Relaxed structures: CoAuBi3

Biaxial strain was applied to CoAuBi3 in the (001) plane. Positive strain is tensile. Indices refer to the conventional cell of the ordered crystal (P21/m). The atoms and the rest of the lattice relaxed, so that the only stress is the imposed one.

CoAuBi3 (P21/m), -1% biaxial strain in the (001) plane, relaxed in r2SCAN:
{"group": "P2_1/m", "cell": {"a": 7.69, "b": 4.005, "c": 8.09, "beta": 98.69}, "sites": [["Au", "2e", 0.3962, 0.75, 0.7125], ["Bi", "2e", 0.0158, 0.75, 0.7262], ["Bi", "2e", 0.2813, 0.25, 0.987], ["Bi", "2e", 0.3407, 0.75, 0.3386], ["Co", "2e", 0.0766, 0.75, 0.0797]]}

CoAuBi3 (P21/m), -1% biaxial strain in the (001) plane, relaxed in PBEsol:
{"group": "P2_1/m", "cell": {"a": 7.639, "b": 3.961, "c": 7.9, "beta": 98.53}, "sites": [["Au", "2e", 0.3954, 0.75, 0.718], ["Bi", "2e", 0.0131, 0.75, 0.718], ["Bi", "2e", 0.2853, 0.25, 0.9841], ["Bi", "2e", 0.3423, 0.75, 0.343], ["Co", "2e", 0.075, 0.75, 0.0797]]}

CoAuBi3 (P21/m), +1% biaxial strain in the (001) plane, relaxed in r2SCAN:
{"group": "P2_1/m", "cell": {"a": 7.845, "b": 4.086, "c": 7.887, "beta": 98.76}, "sites": [["Au", "2e", 0.3962, 0.75, 0.7136], ["Bi", "2e", 0.0125, 0.75, 0.7241], ["Bi", "2e", 0.2766, 0.25, 0.9817], ["Bi", "2e", 0.3444, 0.75, 0.3354], ["Co", "2e", 0.0775, 0.75, 0.0801]]}

CoAuBi3 (P21/m), +1% biaxial strain in the (001) plane, relaxed in PBEsol:
{"group": "P2_1/m", "cell": {"a": 7.726, "b": 4.041, "c": 7.793, "beta": 98.69}, "sites": [["Au", "2e", 0.2805, 0.75, 0.6044], ["Bi", "2e", 0.0201, 0.25, 0.7191], ["Bi", "2e", 0.283, 0.75, 0.9896], ["Bi", "2e", 0.3397, 0.25, 0.3453], ["Co", "2e", 0.0801, 0.25, 0.0759]]}

CoAuBi3 (P21/m), +2% biaxial strain in the (001) plane, relaxed in r2SCAN:
{"group": "P2_1/m", "cell": {"a": 7.798, "b": 4.126, "c": 7.923, "beta": 98.78}, "sites": [["Au", "2e", 0.286, 0.75, 0.6034], ["Bi", "2e", 0.0208, 0.25, 0.726], ["Bi", "2e", 0.2767, 0.75, 0.9891], ["Bi", "2e", 0.3335, 0.25, 0.3461], ["Co", "2e", 0.0805, 0.25, 0.0779]]}

CoAuBi3 (P21/m), +2% biaxial strain in the (001) plane, relaxed in PBEsol:
{"group": "P2_1/m", "cell": {"a": 7.646, "b": 4.081, "c": 7.871, "beta": 98.68}, "sites": [["Au", "2e", 0.2797, 0.75, 0.6034], ["Bi", "2e", 0.0223, 0.25, 0.7216], ["Bi", "2e", 0.2833, 0.75, 0.9906], ["Bi", "2e", 0.3379, 0.25, 0.3464], ["Co", "2e", 0.0806, 0.25, 0.0764]]}

CoAuBi3 (P21/m), +2% biaxial strain in the (001) plane, relaxed in HSE06:
{"group": "P2_1/m", "cell": {"a": 7.836, "b": 4.05, "c": 7.936, "beta": 99.42}, "sites": [["Au", "2e", 0.2841, 0.75, 0.6061], ["Bi", "2e", 0.0151, 0.25, 0.7274], ["Bi", "2e", 0.2749, 0.75, 0.991], ["Bi", "2e", 0.3361, 0.25, 0.3441], ["Co", "2e", 0.0836, 0.25, 0.0797]]}

CoAuBi3 (P21/m), +2% biaxial strain in the (001) plane, other dimensions held, relaxed in r2SCAN:
{"group": "P2_1/m", "cell": {"a": 7.923, "b": 4.126, "c": 7.986, "beta": 98.9}, "sites": [["Au", "2e", 0.398, 0.75, 0.7112], ["Bi", "2e", 0.0146, 0.75, 0.73], ["Bi", "2e", 0.2741, 0.25, 0.9838], ["Bi", "2e", 0.3445, 0.75, 0.3331], ["Co", "2e", 0.0782, 0.75, 0.0798]]}

CoAuBi3 (P21/m), +2% biaxial strain in the (001) plane, other dimensions held, relaxed in PBEsol:
{"group": "P2_1/m", "cell": {"a": 7.814, "b": 4.081, "c": 7.871, "beta": 98.79}, "sites": [["Au", "2e", 0.2818, 0.75, 0.6028], ["Bi", "2e", 0.0188, 0.25, 0.7211], ["Bi", "2e", 0.2771, 0.75, 0.9879], ["Bi", "2e", 0.3379, 0.25, 0.3453], ["Co", "2e", 0.0797, 0.25, 0.0767]]}
